Relaxed structures: WTi4C5

Biaxial strain was applied to WTi4C5 in the (10-10) plane. Positive strain is tensile. Indices refer to the conventional cell of the ordered crystal (R-3m). On the cubic axes of the simpler crystal in which Ti and W aren't told apart, (10-10) is of the type {211}. The atoms and the rest of the lattice relaxed, so that the only stress is the imposed one.

WTi4C5 (R-3m), relaxed in PBE (VASP):
{"group": "R-3m", "cell": {"a": 3.065, "c": 37.718}, "sites": [["C", "3a", 0, 0, 0], ["C", "6c", 0, 0, 0.2001], ["C", "6c", 0, 0, 0.4], ["Ti", "6c", 0, 0, 0.0993], ["Ti", "6c", 0, 0, 0.3003], ["W", "3b", 0, 0, 0.5]]}

WTi4C5 (R-3m), relaxed in r2SCAN+rVV10 (VASP):
{"group": "R-3m", "cell": {"a": 3.055, "c": 37.614}, "sites": [["C", "3a", 0, 0, 0], ["C", "6c", 0, 0, 0.2001], ["C", "6c", 0, 0, 0.4001], ["Ti", "6c", 0, 0, 0.0995], ["Ti", "6c", 0, 0, 0.3002], ["W", "3b", 0, 0, 0.5]]}

WTi4C5 (R-3m), +1% biaxial strain in the (10-10) plane, relaxed in PBE (VASP):
{"group": "C2/m", "cell": {"a": 5.281, "b": 3.096, "c": 12.822, "beta": 97.97}, "sites": [["C", "2a", 0, 0, 0], ["C", "4i", 0.0995, 0.5, 0.7999], ["C", "4i", 0.1995, 0, 0.6001], ["Ti", "4i", 0.0997, 0, 0.298], ["Ti", "4i", 0.1999, 0.5, 0.0991], ["W", "2d", 0, 0.5, 0.5]]}

WTi4C5 (R-3m), +2% biaxial strain in the (10-10) plane, relaxed in PBE (VASP):
{"group": "C2/m", "cell": {"a": 5.254, "b": 3.126, "c": 12.947, "beta": 97.9}, "sites": [["C", "2a", 0, 0, 0], ["C", "4i", 0.0991, 0.5, 0.7997], ["C", "4i", 0.1989, 0, 0.5998], ["Ti", "4i", 0.1001, 0, 0.298], ["Ti", "4i", 0.2, 0.5, 0.0991], ["W", "2d", 0, 0.5, 0.5]]}

WTi4C5 (R-3m), +3% biaxial strain in the (10-10) plane, relaxed in PBE (VASP):
{"group": "C2/m", "cell": {"a": 5.228, "b": 3.157, "c": 13.071, "beta": 97.81}, "sites": [["C", "2a", 0, 0, 0], ["C", "4i", 0.0986, 0.5, 0.7995], ["C", "4i", 0.1983, 0, 0.5994], ["Ti", "4i", 0.1005, 0, 0.298], ["Ti", "4i", 0.2, 0.5, 0.099], ["W", "2d", 0, 0.5, 0.5]]}

WTi4C5 (R-3m), +3% biaxial strain in the (10-10) plane, relaxed in r2SCAN+rVV10 (VASP):
{"group": "C2/m", "cell": {"a": 5.212, "b": 3.147, "c": 13.034, "beta": 97.78}, "sites": [["C", "2a", 0, 0, 0], ["C", "4i", 0.0986, 0.5, 0.7993], ["C", "4i", 0.1982, 0, 0.5992], ["Ti", "4i", 0.1006, 0, 0.2985], ["Ti", "4i", 0.2003, 0.5, 0.0992], ["W", "2d", 0, 0.5, 0.5]]}

WTi4C5 (R-3m), +3% biaxial strain in the (10-10) plane, other dimensions held, relaxed in PBE (VASP):
{"group": "C2/m", "cell": {"a": 5.309, "b": 3.157, "c": 13.07, "beta": 97.78}, "sites": [["C", "2a", 0, 0, 0], ["C", "4i", 0.0989, 0.5, 0.7994], ["C", "4i", 0.1986, 0, 0.5991], ["Ti", "4i", 0.1001, 0, 0.2982], ["Ti", "4i", 0.1999, 0.5, 0.0991], ["W", "2d", 0, 0.5, 0.5]]}
